Relaxed structures: Hf2GaC

In Hf2GaC, every Ga atom was replaced by Al, Cd, In or Sn. Each began in the structure of Hf2GaC, and the atoms and the lattice relaxed within its symmetry.

Hf2GaC (R3m), relaxed in HSE03:
{"group": "R3m", "cell": {"a": 3.268, "c": 21.273}, "sites": [["C", "3a", 0, 0, 0.3904], ["Ga", "3a", 0, 0, 0.5584], ["Hf", "3a", 0, 0, 0.7837], ["Hf", "3a", 0, 0, 0]]}

Hf2AlC (R3m), relaxed in HSE03:
{"group": "R3m", "cell": {"a": 3.26, "c": 21.702}, "sites": [["Al", "3a", 0, 0, 0.5583], ["C", "3a", 0, 0, 0.3906], ["Hf", "3a", 0, 0, 0.0009], ["Hf", "3a", 0, 0, 0.7826]]}

Hf2CdC (R3m), relaxed in HSE06:
{"group": "R3m", "cell": {"a": 3.281, "c": 22.865}, "sites": [["C", "3a", 0, 0, 0.3905], ["Cd", "3a", 0, 0, 0.5581], ["Hf", "3a", 0, 0, 0.0047], ["Hf", "3a", 0, 0, 0.779]]}

Hf2CdC (R3m), relaxed in HSE03:
{"group": "R3m", "cell": {"a": 3.283, "c": 22.865}, "sites": [["C", "3a", 0, 0, 0.6095], ["Cd", "3a", 0, 0, 0.4418], ["Hf", "3a", 0, 0, 0.221], ["Hf", "3a", 0, 0, 0.9953]]}

Hf2InC (R3m), relaxed in HSE03:
{"group": "R3m", "cell": {"a": 3.309, "c": 22.393}, "sites": [["C", "3a", 0, 0, 0.6095], ["Hf", "3a", 0, 0, 0.2203], ["Hf", "3a", 0, 0, 0.9961], ["In", "3a", 0, 0, 0.4418]]}

Hf2SnC (R3m), relaxed in HSE06:
{"group": "R3m", "cell": {"a": 3.321, "c": 21.823}, "sites": [["C", "3a", 0, 0, 0.3906], ["Hf", "3a", 0, 0, 0.002], ["Hf", "3a", 0, 0, 0.7809], ["Sn", "3a", 0, 0, 0.5588]]}

Hf2SnC (R3m), relaxed in HSE03:
{"group": "R3m", "cell": {"a": 3.323, "c": 21.844}, "sites": [["C", "3a", 0, 0, 0.3906], ["Hf", "3a", 0, 0, 0.002], ["Hf", "3a", 0, 0, 0.7809], ["Sn", "3a", 0, 0, 0.5588]]}

Hf2AlC (R3m), held on the lattice of Hf2GaC, relaxed in r2SCAN:
{"group": "R3m", "cell": {"a": 3.265, "c": 21.126}, "sites": [["Al", "3a", 0, 0, 0.4417], ["C", "3a", 0, 0, 0.6096], ["Hf", "3a", 0, 0, 0.2164], ["Hf", "3a", 0, 0, 0]]}

Hf2AlC (R3m), held on the lattice of Hf2GaC, relaxed in PBEsol:
{"group": "R3m", "cell": {"a": 3.241, "c": 21.034}, "sites": [["Al", "3a", 0, 0, 0.4417], ["C", "3a", 0, 0, 0.6093], ["Hf", "3a", 0, 0, 0.2166], ["Hf", "3a", 0, 0, 0]]}

Hf2AlC (R3m), held on the lattice of Hf2GaC, relaxed in HSE06:
{"group": "R3m", "cell": {"a": 3.267, "c": 21.258}, "sites": [["Al", "3a", 0, 0, 0.5583], ["C", "3a", 0, 0, 0.3905], ["Hf", "3a", 0, 0, 0.0004], ["Hf", "3a", 0, 0, 0.7832]]}

Hf2AlC (R3m), held on the lattice of Hf2GaC, relaxed in HSE03:
{"group": "R3m", "cell": {"a": 3.268, "c": 21.271}, "sites": [["Al", "3a", 0, 0, 0.5583], ["C", "3a", 0, 0, 0.3905], ["Hf", "3a", 0, 0, 0.0004], ["Hf", "3a", 0, 0, 0.7832]]}
